Relaxed structures: C5H3I2N

A uniaxial stress strained C5H3I2N along [100]. Positive strain is tensile. The atoms and the rest of the lattice relaxed, so that the only stress is the imposed one.

C5H3I2N (Fmm2), relaxed in HSE06+D3 (VASP):
{"group": "Fmm2", "cell": {"a": 6.998, "b": 17.263, "c": 6.223}, "sites": [["C", "4a", 0, 0, 0.3441], ["C", "8c", 0, 0.0654, 0.6787], ["C", "8c", 0, 0.0694, 0.4562], ["H", "4a", 0, 0, 0.1695], ["H", "8c", 0, 0.1243, 0.373], ["I", "8c", 0, 0.1682, 0.8588], ["N", "4a", 0, 0, 0.7886]]}

C5H3I2N (Fmm2), relaxed in rVV10 (our DFT code):
{"group": "Fmm2", "cell": {"a": 6.659, "b": 16.997, "c": 6.128}, "sites": [["C", "4a", 0, 0, 0.3389], ["C", "8c", 0, 0.067, 0.6808], ["C", "8c", 0, 0.0711, 0.4535], ["H", "4a", 0, 0, 0.1603], ["H", "8c", 0, 0.1272, 0.3682], ["I", "8c", 0, 0.1734, 0.8692], ["N", "4a", 0, 0, 0.7932]]}

C5H3I2N (Fmm2), -0.75% uniaxial strain along [100], relaxed in HSE06+D3 (VASP):
{"group": "Fmm2", "cell": {"a": 6.947, "b": 17.279, "c": 6.223}, "sites": [["C", "4a", 0, 0, 0.3441], ["C", "8c", 0, 0.0654, 0.6787], ["C", "8c", 0, 0.0693, 0.4562], ["H", "4a", 0, 0, 0.1695], ["H", "8c", 0, 0.1242, 0.3731], ["I", "8c", 0, 0.168, 0.8587], ["N", "4a", 0, 0, 0.7886]]}

C5H3I2N (Fmm2), -0.75% uniaxial strain along [100], relaxed in rVV10 (our DFT code):
{"group": "Fmm2", "cell": {"a": 6.61, "b": 17.024, "c": 6.13}, "sites": [["C", "4a", 0, 0, 0.339], ["C", "8c", 0, 0.0669, 0.6808], ["C", "8c", 0, 0.071, 0.4535], ["H", "4a", 0, 0, 0.1604], ["H", "8c", 0, 0.127, 0.3683], ["I", "8c", 0, 0.1732, 0.8688], ["N", "4a", 0, 0, 0.7932]]}

C5H3I2N (Fmm2), -0.75% uniaxial strain along [100], relaxed in r2SCAN+D3(BJ) (our DFT code):
{"group": "Fmm2", "cell": {"a": 6.678, "b": 17.125, "c": 6.165}, "sites": [["C", "4a", 0, 0, 0.3416], ["C", "8c", 0, 0.0659, 0.6795], ["C", "8c", 0, 0.0701, 0.4548], ["H", "4a", 0, 0, 0.1653], ["H", "8c", 0, 0.1255, 0.3711], ["I", "8c", 0, 0.1703, 0.8636], ["N", "4a", 0, 0, 0.7907]]}

C5H3I2N (Fmm2), +0.75% uniaxial strain along [100], relaxed in HSE06+D3 (VASP):
{"group": "Fmm2", "cell": {"a": 7.052, "b": 17.251, "c": 6.219}, "sites": [["C", "4a", 0, 0, 0.3439], ["C", "8c", 0, 0.0655, 0.6787], ["C", "8c", 0, 0.0694, 0.4561], ["H", "4a", 0, 0, 0.1692], ["H", "8c", 0, 0.1244, 0.3729], ["I", "8c", 0, 0.1682, 0.8591], ["N", "4a", 0, 0, 0.7886]]}

C5H3I2N (Fmm2), +0.75% uniaxial strain along [100], relaxed in rVV10 (our DFT code):
{"group": "Fmm2", "cell": {"a": 6.709, "b": 16.973, "c": 6.126}, "sites": [["C", "4a", 0, 0, 0.3388], ["C", "8c", 0, 0.0671, 0.6808], ["C", "8c", 0, 0.0712, 0.4534], ["H", "4a", 0, 0, 0.1601], ["H", "8c", 0, 0.1274, 0.368], ["I", "8c", 0, 0.1735, 0.8695], ["N", "4a", 0, 0, 0.7932]]}

C5H3I2N (Fmm2), +0.75% uniaxial strain along [100], relaxed in r2SCAN+D3(BJ) (our DFT code):
{"group": "Fmm2", "cell": {"a": 6.778, "b": 17.083, "c": 6.161}, "sites": [["C", "4a", 0, 0, 0.3414], ["C", "8c", 0, 0.0661, 0.6795], ["C", "8c", 0, 0.0703, 0.4546], ["H", "4a", 0, 0, 0.165], ["H", "8c", 0, 0.1258, 0.3709], ["I", "8c", 0, 0.1706, 0.8642], ["N", "4a", 0, 0, 0.7907]]}

C5H3I2N (Fmm2), +1.5% uniaxial strain along [100], relaxed in HSE06+D3 (VASP):
{"group": "Fmm2", "cell": {"a": 7.104, "b": 17.238, "c": 6.217}, "sites": [["C", "4a", 0, 0, 0.3438], ["C", "8c", 0, 0.0655, 0.6787], ["C", "8c", 0, 0.0695, 0.4561], ["H", "4a", 0, 0, 0.1691], ["H", "8c", 0, 0.1245, 0.3728], ["I", "8c", 0, 0.1683, 0.8594], ["N", "4a", 0, 0, 0.7887]]}

C5H3I2N (Fmm2), +1.5% uniaxial strain along [100], relaxed in rVV10 (our DFT code):
{"group": "Fmm2", "cell": {"a": 6.759, "b": 16.949, "c": 6.125}, "sites": [["C", "4a", 0, 0, 0.3386], ["C", "8c", 0, 0.0672, 0.6808], ["C", "8c", 0, 0.0713, 0.4533], ["H", "4a", 0, 0, 0.1599], ["H", "8c", 0, 0.1276, 0.3679], ["I", "8c", 0, 0.1737, 0.8699], ["N", "4a", 0, 0, 0.7932]]}

C5H3I2N (Fmm2), +1.5% uniaxial strain along [100], relaxed in r2SCAN+D3(BJ) (our DFT code):
{"group": "Fmm2", "cell": {"a": 6.829, "b": 17.063, "c": 6.161}, "sites": [["C", "4a", 0, 0, 0.3413], ["C", "8c", 0, 0.0662, 0.6795], ["C", "8c", 0, 0.0704, 0.4546], ["H", "4a", 0, 0, 0.1649], ["H", "8c", 0, 0.126, 0.3708], ["I", "8c", 0, 0.1708, 0.8644], ["N", "4a", 0, 0, 0.7907]]}

C5H3I2N (Fmm2), +1.5% uniaxial strain along [100], other dimensions held, relaxed in HSE06+D3 (VASP):
{"group": "Fmm2", "cell": {"a": 7.104, "b": 17.277, "c": 6.224}, "sites": [["C", "4a", 0, 0, 0.3441], ["C", "8c", 0, 0.0654, 0.6786], ["C", "8c", 0, 0.0693, 0.4562], ["H", "4a", 0, 0, 0.1695], ["H", "8c", 0, 0.1242, 0.373], ["I", "8c", 0, 0.168, 0.859], ["N", "4a", 0, 0, 0.7884]]}

C5H3I2N (Fmm2), +1.5% uniaxial strain along [100], other dimensions held, relaxed in rVV10 (our DFT code):
{"group": "Fmm2", "cell": {"a": 6.759, "b": 16.997, "c": 6.128}, "sites": [["C", "4a", 0, 0, 0.3388], ["C", "8c", 0, 0.067, 0.6808], ["C", "8c", 0, 0.0711, 0.4534], ["H", "4a", 0, 0, 0.1602], ["H", "8c", 0, 0.1272, 0.3681], ["I", "8c", 0, 0.1733, 0.8694], ["N", "4a", 0, 0, 0.7932]]}

C5H3I2N (Fmm2), +1.5% uniaxial strain along [100], other dimensions held, relaxed in r2SCAN+D3(BJ) (our DFT code):
{"group": "Fmm2", "cell": {"a": 6.829, "b": 17.104, "c": 6.163}, "sites": [["C", "4a", 0, 0, 0.3414], ["C", "8c", 0, 0.066, 0.6795], ["C", "8c", 0, 0.0702, 0.4546], ["H", "4a", 0, 0, 0.1651], ["H", "8c", 0, 0.1257, 0.3709], ["I", "8c", 0, 0.1704, 0.8641], ["N", "4a", 0, 0, 0.7907]]}
